Crystal record: K2PbZn2S4 (C2/m)

This crystal was built from Cs2PbZn2S4 (C2/m) by replacing Cs by K.

VASP relaxed the cell in HSE06, with PBE PAW potentials (S, K_sv, Zn, Pb_d), a 450 eV cutoff, Gaussian smearing of 0.02 eV, 25% exact exchange screened at 0.2 1/Å, and energies, forces and stresses corrected to twice the k-points along each axis by r2SCAN's change. A copy was also relaxed with r2SCAN (VASP), the machine-learned potential SevenNet-l3i5 and PBEsol (VASP).

Computing times, on virtual CPUs of a shared Intel Xeon server
Method | k-points | One run
HSE06 (VASP) | 3×2×3 | 11 min on 6 CPUs
PBEsol (VASP) | 6×3×6 | 3.3 min on 1 CPU
r2SCAN (VASP) | 6×3×6 | 5.8 min on 2 CPUs
mBJ (VASP) | 6×3×6 | 8 min on 1 CPU
SevenNet-l3i5 | n/a | under 1 s on 1 CPU
One run is the wall time to compute the 9-atom cell from scratch, at fixed geometry with those k-points, plus any analysis of its bands, orbitals and charges, which differs between methods. Semilocal runs correct the energies, forces and stresses of HSE06 (VASP) for a coarse k-mesh, and a single run's time leaves them out.

Spin-orbit coupling is left out of the properties listed below, though the crystal holds Pb. The formation energy's elemental references include the S8 molecule. The HSE06 k-mesh is coarse, which can put its gap about 0.1 eV off.

The crystal is monoclinic (C2/m). Its primitive cell in POSCAR format:
K2PbZn2S4
1.0
-4.0162 0 0
0 -2.8509 7.2893
2.0081 7.874 -0.111
S Zn K Pb
4 2 2 1
Direct
0.2114 0.1649 0.4228
0.7886 0.8351 0.5772
0.4717 0.2458 0.9434
0.5283 0.7542 0.0566
0.327 0.0248 0.654
0.673 0.9752 0.346
0.1222 0.5422 0.2445
0.8778 0.4578 0.7555
0 0 0

Property | HSE06 | r2SCAN | SevenNet-l3i5 | PBEsol
Band gap (eV) | 2.34 | 1.89 | n/a | 1.52
Formation energy (eV/atom) | −0.957 | −1.049 | −0.901 | −0.882
Volume per atom (Å³) | 25.47 | 25.09 | 26.23 | 24.33
Bulk modulus (GPa) | n/a | n/a | 25 | n/a
Harmonic-mean electron mass (m_e) | n/a | 0.511 | n/a | 0.488
Harmonic-mean hole mass (m_e) | n/a | 1.04 | n/a | 1.04

In HSE06 the gap is indirect.

At 0 K, SevenNet-l3i5 finds no imaginary vibration in a supercell of 18 atoms.